Relaxed structures: RbCd4P2As

Biaxial strain was applied to RbCd4P2As in the (0001) plane. Positive strain is tensile. Indices refer to the conventional cell of the ordered crystal (R-3m). The atoms and the rest of the lattice relaxed, so that the only stress is the imposed one.

RbCd4P2As (R-3m), relaxed in LDA (VASP):
{"group": "R-3m", "cell": {"a": 4.329, "c": 35.922}, "sites": [["As", "3b", 0, 0, 0.5], ["Cd", "6c", 0, 0, 0.199], ["Cd", "6c", 0, 0, 0.4112], ["P", "6c", 0, 0, 0.2698], ["Rb", "3a", 0, 0, 0]]}

RbCd4P2As (R-3m), relaxed in BEEF-vdW (VASP):
{"group": "R-3m", "cell": {"a": 4.482, "c": 37.759}, "sites": [["As", "3b", 0, 0, 0.5], ["Cd", "6c", 0, 0, 0.1991], ["Cd", "6c", 0, 0, 0.4109], ["P", "6c", 0, 0, 0.2686], ["Rb", "3a", 0, 0, 0]]}

RbCd4P2As (R-3m), relaxed in r2SCANh (our DFT code):
{"group": "R-3m", "cell": {"a": 4.4, "c": 37.129}, "sites": [["As", "3b", 0, 0, 0.5], ["Cd", "6c", 0, 0, 0.1986], ["Cd", "6c", 0, 0, 0.4104], ["P", "6c", 0, 0, 0.2681], ["Rb", "3a", 0, 0, 0]]}

RbCd4P2As (R-3m), relaxed in PBEsol+D3(BJ) (SIESTA):
{"group": "R-3m", "cell": {"a": 4.322, "c": 35.64}, "sites": [["As", "3b", 0, 0, 0.5], ["Cd", "6c", 0, 0, 0.1997], ["Cd", "6c", 0, 0, 0.4116], ["P", "6c", 0, 0, 0.2711], ["Rb", "3a", 0, 0, 0]]}

RbCd4P2As (R-3m), +0.5% biaxial strain in the (0001) plane, relaxed in r2SCAN (our DFT code):
{"group": "R-3m", "cell": {"a": 4.429, "c": 37.005}, "sites": [["As", "3b", 0, 0, 0.5], ["Cd", "6c", 0, 0, 0.1985], ["Cd", "6c", 0, 0, 0.4105], ["P", "6c", 0, 0, 0.2682], ["Rb", "3a", 0, 0, 0]]}

RbCd4P2As (R-3m), +0.5% biaxial strain in the (0001) plane, relaxed in PBEsol (our DFT code):
{"group": "R-3m", "cell": {"a": 4.39, "c": 36.423}, "sites": [["As", "3b", 0, 0, 0.5], ["Cd", "6c", 0, 0, 0.1986], ["Cd", "6c", 0, 0, 0.4114], ["P", "6c", 0, 0, 0.2688], ["Rb", "3a", 0, 0, 0]]}

RbCd4P2As (R-3m), +0.5% biaxial strain in the (0001) plane, relaxed in LDA (VASP):
{"group": "R-3m", "cell": {"a": 4.351, "c": 35.772}, "sites": [["As", "3b", 0, 0, 0.5], ["Cd", "6c", 0, 0, 0.1988], ["Cd", "6c", 0, 0, 0.4112], ["P", "6c", 0, 0, 0.2698], ["Rb", "3a", 0, 0, 0]]}

RbCd4P2As (R-3m), +0.5% biaxial strain in the (0001) plane, relaxed in BEEF-vdW (VASP):
{"group": "R-3m", "cell": {"a": 4.504, "c": 37.622}, "sites": [["As", "3b", 0, 0, 0.5], ["Cd", "6c", 0, 0, 0.1989], ["Cd", "6c", 0, 0, 0.4109], ["P", "6c", 0, 0, 0.2686], ["Rb", "3a", 0, 0, 0]]}

RbCd4P2As (R-3m), +0.5% biaxial strain in the (0001) plane, relaxed in r2SCANh (our DFT code):
{"group": "R-3m", "cell": {"a": 4.422, "c": 36.997}, "sites": [["As", "3b", 0, 0, 0.5], ["Cd", "6c", 0, 0, 0.1985], ["Cd", "6c", 0, 0, 0.4105], ["P", "6c", 0, 0, 0.268], ["Rb", "3a", 0, 0, 0]]}

RbCd4P2As (R-3m), +1% biaxial strain in the (0001) plane, relaxed in r2SCAN (our DFT code):
{"group": "R-3m", "cell": {"a": 4.452, "c": 36.868}, "sites": [["As", "3b", 0, 0, 0.5], ["Cd", "6c", 0, 0, 0.1983], ["Cd", "6c", 0, 0, 0.4106], ["P", "6c", 0, 0, 0.2681], ["Rb", "3a", 0, 0, 0]]}

RbCd4P2As (R-3m), +1% biaxial strain in the (0001) plane, relaxed in PBEsol (our DFT code):
{"group": "R-3m", "cell": {"a": 4.412, "c": 36.279}, "sites": [["As", "3b", 0, 0, 0.5], ["Cd", "6c", 0, 0, 0.1984], ["Cd", "6c", 0, 0, 0.4115], ["P", "6c", 0, 0, 0.2687], ["Rb", "3a", 0, 0, 0]]}

RbCd4P2As (R-3m), +1% biaxial strain in the (0001) plane, relaxed in LDA (VASP):
{"group": "R-3m", "cell": {"a": 4.372, "c": 35.618}, "sites": [["As", "3b", 0, 0, 0.5], ["Cd", "6c", 0, 0, 0.1985], ["Cd", "6c", 0, 0, 0.4112], ["P", "6c", 0, 0, 0.2697], ["Rb", "3a", 0, 0, 0]]}

RbCd4P2As (R-3m), +1% biaxial strain in the (0001) plane, relaxed in BEEF-vdW (VASP):
{"group": "R-3m", "cell": {"a": 4.527, "c": 37.481}, "sites": [["As", "3b", 0, 0, 0.5], ["Cd", "6c", 0, 0, 0.1987], ["Cd", "6c", 0, 0, 0.411], ["P", "6c", 0, 0, 0.2686], ["Rb", "3a", 0, 0, 0]]}

RbCd4P2As (R-3m), +1% biaxial strain in the (0001) plane, relaxed in r2SCANh (our DFT code):
{"group": "R-3m", "cell": {"a": 4.444, "c": 36.863}, "sites": [["As", "3b", 0, 0, 0.5], ["Cd", "6c", 0, 0, 0.1983], ["Cd", "6c", 0, 0, 0.4105], ["P", "6c", 0, 0, 0.268], ["Rb", "3a", 0, 0, 0]]}

RbCd4P2As (R-3m), +1.5% biaxial strain in the (0001) plane, relaxed in r2SCAN (our DFT code):
{"group": "R-3m", "cell": {"a": 4.474, "c": 36.73}, "sites": [["As", "3b", 0, 0, 0.5], ["Cd", "6c", 0, 0, 0.1982], ["Cd", "6c", 0, 0, 0.4107], ["P", "6c", 0, 0, 0.2681], ["Rb", "3a", 0, 0, 0]]}

RbCd4P2As (R-3m), +1.5% biaxial strain in the (0001) plane, relaxed in PBEsol (our DFT code):
{"group": "R-3m", "cell": {"a": 4.434, "c": 36.122}, "sites": [["As", "3b", 0, 0, 0.5], ["Cd", "6c", 0, 0, 0.1981], ["Cd", "6c", 0, 0, 0.4116], ["P", "6c", 0, 0, 0.2687], ["Rb", "3a", 0, 0, 0]]}

RbCd4P2As (R-3m), +1.5% biaxial strain in the (0001) plane, relaxed in LDA (VASP):
{"group": "R-3m", "cell": {"a": 4.394, "c": 35.465}, "sites": [["As", "3b", 0, 0, 0.5], ["Cd", "6c", 0, 0, 0.1982], ["Cd", "6c", 0, 0, 0.4112], ["P", "6c", 0, 0, 0.2697], ["Rb", "3a", 0, 0, 0]]}

RbCd4P2As (R-3m), +1.5% biaxial strain in the (0001) plane, relaxed in BEEF-vdW (VASP):
{"group": "R-3m", "cell": {"a": 4.549, "c": 37.337}, "sites": [["As", "3b", 0, 0, 0.5], ["Cd", "6c", 0, 0, 0.1985], ["Cd", "6c", 0, 0, 0.4111], ["P", "6c", 0, 0, 0.2685], ["Rb", "3a", 0, 0, 0]]}

RbCd4P2As (R-3m), +1.5% biaxial strain in the (0001) plane, relaxed in r2SCANh (our DFT code):
{"group": "R-3m", "cell": {"a": 4.466, "c": 36.728}, "sites": [["As", "3b", 0, 0, 0.5], ["Cd", "6c", 0, 0, 0.1981], ["Cd", "6c", 0, 0, 0.4106], ["P", "6c", 0, 0, 0.268], ["Rb", "3a", 0, 0, 0]]}

RbCd4P2As (R-3m), +1.5% biaxial strain in the (0001) plane, relaxed in PBEsol+D3(BJ) (SIESTA):
{"group": "R-3m", "cell": {"a": 4.386, "c": 35.215}, "sites": [["As", "3b", 0, 0, 0.5], ["Cd", "6c", 0, 0, 0.199], ["Cd", "6c", 0, 0, 0.4114], ["P", "6c", 0, 0, 0.2709], ["Rb", "3a", 0, 0, 0]]}

RbCd4P2As (R-3m), +1.5% biaxial strain in the (0001) plane, other dimensions held, relaxed in r2SCAN (our DFT code):
{"group": "R-3m", "cell": {"a": 4.474, "c": 37.137}, "sites": [["As", "3b", 0, 0, 0.5], ["Cd", "6c", 0, 0, 0.1981], ["Cd", "6c", 0, 0, 0.4108], ["P", "6c", 0, 0, 0.2676], ["Rb", "3a", 0, 0, 0]]}

RbCd4P2As (R-3m), +1.5% biaxial strain in the (0001) plane, other dimensions held, relaxed in PBEsol (our DFT code):
{"group": "R-3m", "cell": {"a": 4.434, "c": 36.558}, "sites": [["As", "3b", 0, 0, 0.5], ["Cd", "6c", 0, 0, 0.1981], ["Cd", "6c", 0, 0, 0.4117], ["P", "6c", 0, 0, 0.2681], ["Rb", "3a", 0, 0, 0]]}

RbCd4P2As (R-3m), +1.5% biaxial strain in the (0001) plane, other dimensions held, relaxed in LDA (VASP):
{"group": "R-3m", "cell": {"a": 4.394, "c": 35.922}, "sites": [["As", "3b", 0, 0, 0.5], ["Cd", "6c", 0, 0, 0.1983], ["Cd", "6c", 0, 0, 0.4114], ["P", "6c", 0, 0, 0.269], ["Rb", "3a", 0, 0, 0]]}

RbCd4P2As (R-3m), +1.5% biaxial strain in the (0001) plane, other dimensions held, relaxed in BEEF-vdW (VASP):
{"group": "R-3m", "cell": {"a": 4.549, "c": 37.755}, "sites": [["As", "3b", 0, 0, 0.5], ["Cd", "6c", 0, 0, 0.1986], ["Cd", "6c", 0, 0, 0.4111], ["P", "6c", 0, 0, 0.268], ["Rb", "3a", 0, 0, 0]]}

RbCd4P2As (R-3m), +1.5% biaxial strain in the (0001) plane, other dimensions held, relaxed in r2SCANh (our DFT code):
{"group": "R-3m", "cell": {"a": 4.466, "c": 37.13}, "sites": [["As", "3b", 0, 0, 0.5], ["Cd", "6c", 0, 0, 0.1981], ["Cd", "6c", 0, 0, 0.4107], ["P", "6c", 0, 0, 0.2674], ["Rb", "3a", 0, 0, 0]]}
